Relaxed structures: TiCoSi

Biaxial strain was applied to TiCoSi in the (10-10) plane. Positive strain is tensile. The atoms and the rest of the lattice relaxed, so that the only stress is the imposed one.

TiCoSi (P-62m), -1.5% biaxial strain in the (10-10) plane, relaxed in r2SCAN (VASP):
{"group": "Amm2", "cell": {"a": 3.649, "b": 10.471, "c": 5.884}, "sites": [["Co", "2b", 0.5, 0, 0.2448], ["Co", "4e", 0.5, 0.1214, 0.881], ["Si", "2a", 0, 0, 0.0012], ["Si", "4e", 0.5, 0.1667, 0.5003], ["Ti", "2a", 0, 0, 0.5633], ["Ti", "4d", 0, 0.2164, 0.214]]}

TiCoSi (P-62m), -1.5% biaxial strain in the (10-10) plane, relaxed in PBEsol (GPAW):
{"group": "Amm2", "cell": {"a": 3.631, "b": 10.46, "c": 5.875}, "sites": [["Co", "2b", 0.5, 0, 0.245], ["Co", "4e", 0.5, 0.1214, 0.8812], ["Si", "2a", 0, 0, 0.001], ["Si", "4e", 0.5, 0.1667, 0.5003], ["Ti", "2a", 0, 0, 0.5646], ["Ti", "4d", 0, 0.2156, 0.2132]]}

TiCoSi (P-62m), -3% biaxial strain in the (10-10) plane, relaxed in r2SCAN (VASP):
{"group": "Amm2", "cell": {"a": 3.593, "b": 10.611, "c": 5.795}, "sites": [["Co", "2b", 0.5, 0, 0.2477], ["Co", "4e", 0.5, 0.1218, 0.8833], ["Si", "2a", 0, 0, 0.0023], ["Si", "4e", 0.5, 0.1666, 0.5007], ["Ti", "2a", 0, 0, 0.5626], ["Ti", "4d", 0, 0.2147, 0.2097]]}

TiCoSi (P-62m), -3% biaxial strain in the (10-10) plane, relaxed in PBEsol (GPAW):
{"group": "Amm2", "cell": {"a": 3.576, "b": 10.606, "c": 5.785}, "sites": [["Co", "2b", 0.5, 0, 0.2481], ["Co", "4e", 0.5, 0.1219, 0.8837], ["Si", "2a", 0, 0, 0.0019], ["Si", "4e", 0.5, 0.1667, 0.5007], ["Ti", "2a", 0, 0, 0.5636], ["Ti", "4d", 0, 0.2138, 0.2088]]}

TiCoSi (P-62m), -4.5% biaxial strain in the (10-10) plane, relaxed in r2SCAN (VASP):
{"group": "Amm2", "cell": {"a": 3.537, "b": 10.771, "c": 5.705}, "sites": [["Co", "2b", 0.5, 0, 0.251], ["Co", "4e", 0.5, 0.1222, 0.8858], ["Si", "2a", 0, 0, 0.0035], ["Si", "4e", 0.5, 0.1665, 0.5011], ["Ti", "2a", 0, 0, 0.562], ["Ti", "4d", 0, 0.2127, 0.205]]}

TiCoSi (P-62m), -4.5% biaxial strain in the (10-10) plane, relaxed in PBEsol (GPAW):
{"group": "Amm2", "cell": {"a": 3.521, "b": 10.776, "c": 5.696}, "sites": [["Co", "2b", 0.5, 0, 0.2517], ["Co", "4e", 0.5, 0.1224, 0.8862], ["Si", "2a", 0, 0, 0.0028], ["Si", "4e", 0.5, 0.1667, 0.5011], ["Ti", "2a", 0, 0, 0.5629], ["Ti", "4d", 0, 0.2118, 0.204]]}

TiCoSi (P-62m), -4.5% biaxial strain in the (10-10) plane, other dimensions held, relaxed in r2SCAN (VASP):
{"group": "Amm2", "cell": {"a": 3.537, "b": 10.347, "c": 5.705}, "sites": [["Co", "2b", 0.5, 0, 0.2467], ["Co", "4e", 0.5, 0.1215, 0.8824], ["Si", "2a", 0, 0, 0.0021], ["Si", "4e", 0.5, 0.1668, 0.5002], ["Ti", "2a", 0, 0, 0.5638], ["Ti", "4d", 0, 0.2151, 0.2111]]}

TiCoSi (P-62m), -4.5% biaxial strain in the (10-10) plane, other dimensions held, relaxed in PBEsol (GPAW):
{"group": "Amm2", "cell": {"a": 3.521, "b": 10.33, "c": 5.696}, "sites": [["Co", "2b", 0.5, 0, 0.2471], ["Co", "4e", 0.5, 0.1217, 0.8825], ["Si", "2a", 0, 0, 0.0018], ["Si", "4e", 0.5, 0.1668, 0.5002], ["Ti", "2a", 0, 0, 0.565], ["Ti", "4d", 0, 0.2144, 0.2104]]}
